Relaxed structures: TiH

One point defect at a time was put into TiH: H vacancy; Ti vacancy; H interstitial. The perfect cell has 54 atoms. Its lattice was held, and the atoms relaxed.

A neutral H vacancy in TiH (Fm-3m), 54-atom cell, relaxed in r2SCAN (VASP):
{"group": "Fm-3m", "cell": {"a": 12.539}, "sites": [["H", "24e", 0, 0, 0.1664], ["H", "32f", 0.1668, 0.1668, 0.1668], ["H", "48i", 0, 0.1668, 0.3332], ["Ti", "4a", 0, 0, 0], ["Ti", "24e", 0, 0, 0.3355], ["Ti", "32f", 0.1659, 0.1659, 0.3341], ["Ti", "48h", 0, 0.1663, 0.1663]]}

A neutral H vacancy in TiH (Fm-3m), 54-atom cell, relaxed in PBEsol (VASP):
{"group": "Fm-3m", "cell": {"a": 12.426}, "sites": [["H", "24e", 0, 0, 0.1668], ["H", "32f", 0.1669, 0.1669, 0.1669], ["H", "48i", 0, 0.1669, 0.3331], ["Ti", "4a", 0, 0, 0], ["Ti", "24e", 0, 0, 0.3361], ["Ti", "32f", 0.1657, 0.1657, 0.3343], ["Ti", "48h", 0, 0.1662, 0.1662]]}

A neutral Ti vacancy in TiH (Fm-3m), 54-atom cell, relaxed in r2SCAN (VASP):
{"group": "Fm-3m", "cell": {"a": 12.539}, "sites": [["H", "4b", 0, 0, 0.5], ["H", "24e", 0, 0, 0.1739], ["H", "32f", 0.1648, 0.1648, 0.1648], ["H", "48i", 0, 0.1669, 0.3331], ["Ti", "24e", 0, 0, 0.3325], ["Ti", "32f", 0.1658, 0.1658, 0.3342], ["Ti", "48h", 0, 0.1637, 0.1637]]}

A neutral Ti vacancy in TiH (Fm-3m), 54-atom cell, relaxed in PBEsol (VASP):
{"group": "Fm-3m", "cell": {"a": 12.426}, "sites": [["H", "4b", 0, 0, 0.5], ["H", "24e", 0, 0, 0.1738], ["H", "32f", 0.1654, 0.1654, 0.1654], ["H", "48i", 0, 0.167, 0.333], ["Ti", "24e", 0, 0, 0.3327], ["Ti", "32f", 0.1657, 0.1657, 0.3343], ["Ti", "48h", 0, 0.1636, 0.1636]]}

A neutral H interstitial in TiH (Fm-3m), 54-atom cell, relaxed in r2SCAN (VASP):
{"group": "F-43m", "cell": {"a": 12.539}, "sites": [["H", "4a", 0, 0, 0], ["H", "4c", 0.25, 0.25, 0.25], ["H", "16e", 0.083, 0.083, 0.583], ["H", "16e", 0.0908, 0.0908, 0.9092], ["H", "24g", 0.0828, 0.25, 0.75], ["H", "48h", 0.0833, 0.0833, 0.2506], ["Ti", "4d", 0.25, 0.25, 0.75], ["Ti", "16e", 0.0834, 0.0834, 0.4166], ["Ti", "16e", 0.0865, 0.0865, 0.0865], ["Ti", "24g", 0.0844, 0.25, 0.25], ["Ti", "48h", 0.0839, 0.0839, 0.7493]]}

A neutral H interstitial in TiH (Fm-3m), 54-atom cell, relaxed in PBEsol (VASP):
{"group": "F-43m", "cell": {"a": 12.426}, "sites": [["H", "4a", 0, 0, 0], ["H", "4c", 0.25, 0.25, 0.25], ["H", "16e", 0.0829, 0.0829, 0.5829], ["H", "16e", 0.0898, 0.0898, 0.9102], ["H", "24g", 0.0829, 0.25, 0.75], ["H", "48h", 0.0833, 0.0833, 0.2507], ["Ti", "4d", 0.25, 0.25, 0.75], ["Ti", "16e", 0.0834, 0.0834, 0.4166], ["Ti", "16e", 0.0867, 0.0867, 0.0867], ["Ti", "24g", 0.0844, 0.25, 0.25], ["Ti", "48h", 0.084, 0.084, 0.7495]]}
